Relaxed structures: Au2Ag

The outermost plane of Au on both faces of a (0001) film of Au2Ag was replaced by Li, Ni or Pd. The film has 6 atoms in its cell. They relaxed, at the in-plane lattice that an earlier step gave it.

A (0001) film of Au2Ag, about 14 Å thick ({111} on the underlying cubic axes), relaxed in PBEsol (VASP):
6
Lattice="2.864 0 0 -1.432 2.4803 0 0 0 24.6779" pbc="T T F"
Au 1.432 0.827 6.447
Ag 0 0 8.791
Au 0 1.654 11.127
Au 1.432 0.827 13.551
Ag 0 0 15.887
Au 0 1.654 18.231

A (0001) film of Au2Ag, about 14 Å thick ({111} on the underlying cubic axes), with Li for the outermost Au, relaxed in PBEsol (VASP):
6
Lattice="2.864 0 0 -1.432 2.4803 0 0 0 24.7839" pbc="T T F"
Li 1.432 0.827 6.693
Ag 0 0 8.797
Au 0 1.654 11.184
Au 1.432 0.827 13.6
Ag 0 0 15.986
Li 0 1.654 18.091

A (0001) film of Au2Ag, about 14 Å thick ({111} on the underlying cubic axes), with Ni for the outermost Au, spin-polarized, relaxed in PBEsol (VASP):
6
Lattice="2.864 0 0 -1.432 2.4803 0 0 0 24.7839" pbc="T T F"
Ni 1.432 0.827 6.815
Ag 0 0 8.842
Au 0 1.654 11.189
Au 1.432 0.827 13.595
Ag 0 0 15.942
Ni 0 1.654 17.969

A (0001) film of Au2Ag, about 14 Å thick ({111} on the underlying cubic axes), with Pd for the outermost Au, relaxed in PBEsol (VASP):
6
Lattice="2.864 0 0 -1.432 2.4803 0 0 0 24.7839" pbc="T T F"
Pd 1.432 0.827 6.639
Ag 0 0 8.855
Au 0 1.654 11.192
Au 1.432 0.827 13.592
Ag 0 0 15.929
Pd 0 1.654 18.145
